Relaxed structures: LaIr2Ga2

In LaIr2Ga2, every Ga atom was replaced by Al, Zn, In or Sn. Each began in the structure of LaIr2Ga2, and the atoms and the lattice relaxed within its symmetry.

LaIr2Ga2 (I4/mmm), relaxed in SOGGA (VASP):
{"group": "I4/mmm", "cell": {"a": 4.241, "c": 10.088}, "sites": [["Ga", "4e", 0, 0, 0.374], ["Ir", "4d", 0, 0.5, 0.25], ["La", "2a", 0, 0, 0]]}

LaIr2Ga2 (I4/mmm), relaxed in HSE06 (our DFT code):
{"group": "I4/mmm", "cell": {"a": 4.304, "c": 10.15}, "sites": [["Ga", "4e", 0, 0, 0.369], ["Ir", "4d", 0, 0.5, 0.25], ["La", "2a", 0, 0, 0]]}

LaIr2Ga2 (I4/mmm), relaxed in rev-vdW-DF2 (CP2K):
{"group": "I4/mmm", "cell": {"a": 4.305, "c": 10.234}, "sites": [["Ga", "4e", 0, 0, 0.3729], ["Ir", "4d", 0, 0.5, 0.25], ["La", "2a", 0, 0, 0]]}

LaIr2Al2 (I4/mmm), relaxed in PBEsol (our DFT code):
{"group": "I4/mmm", "cell": {"a": 4.295, "c": 10.092}, "sites": [["Al", "4e", 0, 0, 0.3662], ["Ir", "4d", 0, 0.5, 0.25], ["La", "2a", 0, 0, 0]]}

LaIr2Al2 (I4/mmm), relaxed in SOGGA (VASP):
{"group": "I4/mmm", "cell": {"a": 4.281, "c": 10.069}, "sites": [["Al", "4e", 0, 0, 0.3669], ["Ir", "4d", 0, 0.5, 0.25], ["La", "2a", 0, 0, 0]]}

LaIr2Al2 (I4/mmm), relaxed in HSE06 (our DFT code):
{"group": "I4/mmm", "cell": {"a": 4.318, "c": 10.147}, "sites": [["Al", "4e", 0, 0, 0.3626], ["Ir", "4d", 0, 0.5, 0.25], ["La", "2a", 0, 0, 0]]}

LaIr2Al2 (I4/mmm), relaxed in rev-vdW-DF2 (CP2K):
{"group": "I4/mmm", "cell": {"a": 4.334, "c": 10.175}, "sites": [["Al", "4e", 0, 0, 0.3664], ["Ir", "4d", 0, 0.5, 0.25], ["La", "2a", 0, 0, 0]]}

LaIr2Zn2 (I4/mmm), relaxed in PBEsol (our DFT code):
{"group": "I4/mmm", "cell": {"a": 4.396, "c": 9.352}, "sites": [["Ir", "4d", 0, 0.5, 0.25], ["La", "2a", 0, 0, 0], ["Zn", "4e", 0, 0, 0.372]]}

LaIr2Zn2 (I4/mmm), relaxed in SOGGA (VASP):
{"group": "I4/mmm", "cell": {"a": 4.377, "c": 9.345}, "sites": [["Ir", "4d", 0, 0.5, 0.25], ["La", "2a", 0, 0, 0], ["Zn", "4e", 0, 0, 0.3726]]}

LaIr2Zn2 (I4/mmm), relaxed in HSE06 (our DFT code):
{"group": "I4/mmm", "cell": {"a": 4.501, "c": 9.23}, "sites": [["Ir", "4d", 0, 0.5, 0.25], ["La", "2a", 0, 0, 0], ["Zn", "4e", 0, 0, 0.3645]]}

LaIr2Zn2 (I4/mmm), relaxed in rev-vdW-DF2 (CP2K):
{"group": "I4/mmm", "cell": {"a": 4.46, "c": 9.443}, "sites": [["Ir", "4d", 0, 0.5, 0.25], ["La", "2a", 0, 0, 0], ["Zn", "4e", 0, 0, 0.3711]]}

LaIr2In2 (I4/mmm), unstable to distortion according to a learned potential, relaxed in PBEsol (our DFT code):
{"group": "I4/mmm", "cell": {"a": 4.483, "c": 10.759}, "sites": [["In", "4e", 0, 0, 0.3736], ["Ir", "4d", 0, 0.5, 0.25], ["La", "2a", 0, 0, 0]]}

LaIr2In2 (I4/mmm), unstable to distortion according to a learned potential, relaxed in SOGGA (VASP):
{"group": "I4/mmm", "cell": {"a": 4.46, "c": 10.753}, "sites": [["In", "4e", 0, 0, 0.3742], ["Ir", "4d", 0, 0.5, 0.25], ["La", "2a", 0, 0, 0]]}

LaIr2In2 (I4/mmm), unstable to distortion according to a learned potential, relaxed in HSE06 (our DFT code):
{"group": "I4/mmm", "cell": {"a": 4.547, "c": 10.691}, "sites": [["In", "4e", 0, 0, 0.3703], ["Ir", "4d", 0, 0.5, 0.25], ["La", "2a", 0, 0, 0]]}

LaIr2In2 (I4/mmm), unstable to distortion according to a learned potential, relaxed in rev-vdW-DF2 (CP2K):
{"group": "I4/mmm", "cell": {"a": 4.545, "c": 10.87}, "sites": [["In", "4e", 0, 0, 0.3734], ["Ir", "4d", 0, 0.5, 0.25], ["La", "2a", 0, 0, 0]]}

LaIr2Sn2 (I4/mmm), relaxed in PBEsol (our DFT code):
{"group": "I4/mmm", "cell": {"a": 4.364, "c": 11.319}, "sites": [["Ir", "4d", 0, 0.5, 0.25], ["La", "2a", 0, 0, 0], ["Sn", "4e", 0, 0, 0.3749]]}

LaIr2Sn2 (I4/mmm), relaxed in SOGGA (VASP):
{"group": "I4/mmm", "cell": {"a": 4.346, "c": 11.289}, "sites": [["Ir", "4d", 0, 0.5, 0.25], ["La", "2a", 0, 0, 0], ["Sn", "4e", 0, 0, 0.3753]]}

LaIr2Sn2 (I4/mmm), relaxed in HSE06 (our DFT code):
{"group": "I4/mmm", "cell": {"a": 4.389, "c": 11.33}, "sites": [["Ir", "4d", 0, 0.5, 0.25], ["La", "2a", 0, 0, 0], ["Sn", "4e", 0, 0, 0.3733]]}

LaIr2Sn2 (I4/mmm), relaxed in rev-vdW-DF2 (CP2K):
{"group": "I4/mmm", "cell": {"a": 4.456, "c": 11.429}, "sites": [["Ir", "4d", 0, 0.5, 0.25], ["La", "2a", 0, 0, 0], ["Sn", "4e", 0, 0, 0.3742]]}

LaIr2Sn2 (I4/mmm), held on the lattice of LaIr2Ga2, relaxed in r2SCAN (our DFT code):
{"group": "I4/mmm", "cell": {"a": 4.305, "c": 10.162}, "sites": [["Ir", "4d", 0, 0.5, 0.25], ["La", "2a", 0, 0, 0], ["Sn", "4e", 0, 0, 0.3759]]}

LaIr2Sn2 (I4/mmm), held on the lattice of LaIr2Ga2, relaxed in PBEsol (our DFT code):
{"group": "I4/mmm", "cell": {"a": 4.26, "c": 10.114}, "sites": [["Ir", "4d", 0, 0.5, 0.25], ["La", "2a", 0, 0, 0], ["Sn", "4e", 0, 0, 0.3772]]}

LaIr2Sn2 (I4/mmm), held on the lattice of LaIr2Ga2, relaxed in SOGGA (VASP):
{"group": "I4/mmm", "cell": {"a": 4.241, "c": 10.088}, "sites": [["Ir", "4d", 0, 0.5, 0.25], ["La", "2a", 0, 0, 0], ["Sn", "4e", 0, 0, 0.3775]]}

LaIr2Sn2 (I4/mmm), held on the lattice of LaIr2Ga2, relaxed in HSE06 (our DFT code):
{"group": "I4/mmm", "cell": {"a": 4.304, "c": 10.149}, "sites": [["Ir", "4d", 0, 0.5, 0.25], ["La", "2a", 0, 0, 0], ["Sn", "4e", 0, 0, 0.3757]]}

LaIr2Sn2 (I4/mmm), held on the lattice of LaIr2Ga2, relaxed in rev-vdW-DF2 (CP2K):
{"group": "I4/mmm", "cell": {"a": 4.305, "c": 10.233}, "sites": [["Ir", "4d", 0, 0.5, 0.25], ["La", "2a", 0, 0, 0], ["Sn", "4e", 0, 0, 0.3777]]}
